Relaxed structures: In4N2PSb

In In4N2PSb, every In atom was replaced by Al or Ga. Each began in the structure of In4N2PSb, and the atoms and the lattice relaxed within its symmetry.

In4N2PSb (Amm2), relaxed in PBEsol (VASP):
{"group": "Amm2", "cell": {"a": 3.833, "b": 7.978, "c": 11.412}, "sites": [["In", "2b", 0.5, 0, 0.4796], ["In", "2b", 0.5, 0, 0.9587], ["In", "4d", 0, 0.235, 0.7766], ["N", "4e", 0.5, 0.2491, 0.376], ["P", "2a", 0, 0, 0.6262], ["Sb", "2a", 0, 0, 0.1303]]}

In4N2PSb (Amm2), relaxed in WC (SIESTA):
{"group": "Amm2", "cell": {"a": 3.861, "b": 8.041, "c": 11.515}, "sites": [["In", "2b", 0.5, 0, 0.4802], ["In", "2b", 0.5, 0, 0.9593], ["In", "4d", 0, 0.2346, 0.776], ["N", "4e", 0.5, 0.2493, 0.3759], ["P", "2a", 0, 0, 0.6261], ["Sb", "2a", 0, 0, 0.1306]]}

Al4N2PSb (Amm2), unstable to distortion according to a learned potential, relaxed in PBEsol (VASP):
{"group": "Amm2", "cell": {"a": 3.456, "b": 6.563, "c": 11.273}, "sites": [["Al", "2b", 0.5, 0, 0.4694], ["Al", "2b", 0.5, 0, 0.9449], ["Al", "4d", 0, 0.2095, 0.7995], ["N", "4e", 0.5, 0.2379, 0.3727], ["P", "2a", 0, 0, 0.6121], ["Sb", "2a", 0, 0, 0.1292]]}

Al4N2PSb (Amm2), unstable to distortion according to a learned potential, relaxed in WC (SIESTA):
{"group": "Amm2", "cell": {"a": 3.472, "b": 6.609, "c": 11.274}, "sites": [["Al", "2b", 0.5, 0, 0.4696], ["Al", "2b", 0.5, 0, 0.9469], ["Al", "4d", 0, 0.2086, 0.7981], ["N", "4e", 0.5, 0.2387, 0.3727], ["P", "2a", 0, 0, 0.6115], ["Sb", "2a", 0, 0, 0.1304]]}

Ga4N2PSb (Amm2), relaxed in PBEsol (VASP):
{"group": "Amm2", "cell": {"a": 3.452, "b": 7.484, "c": 10.562}, "sites": [["Ga", "2b", 0.5, 0, 0.4777], ["Ga", "2b", 0.5, 0, 0.9516], ["Ga", "4d", 0, 0.23, 0.778], ["N", "4e", 0.5, 0.245, 0.8761], ["P", "2a", 0, 0, 0.6266], ["Sb", "2a", 0, 0, 0.1359]]}

Ga4N2PSb (Amm2), relaxed in WC (SIESTA):
{"group": "Amm2", "cell": {"a": 3.489, "b": 7.529, "c": 10.632}, "sites": [["Ga", "2b", 0.5, 0, 0.4777], ["Ga", "2b", 0.5, 0, 0.9537], ["Ga", "4d", 0, 0.2296, 0.7775], ["N", "4e", 0.5, 0.244, 0.8759], ["P", "2a", 0, 0, 0.6258], ["Sb", "2a", 0, 0, 0.1361]]}
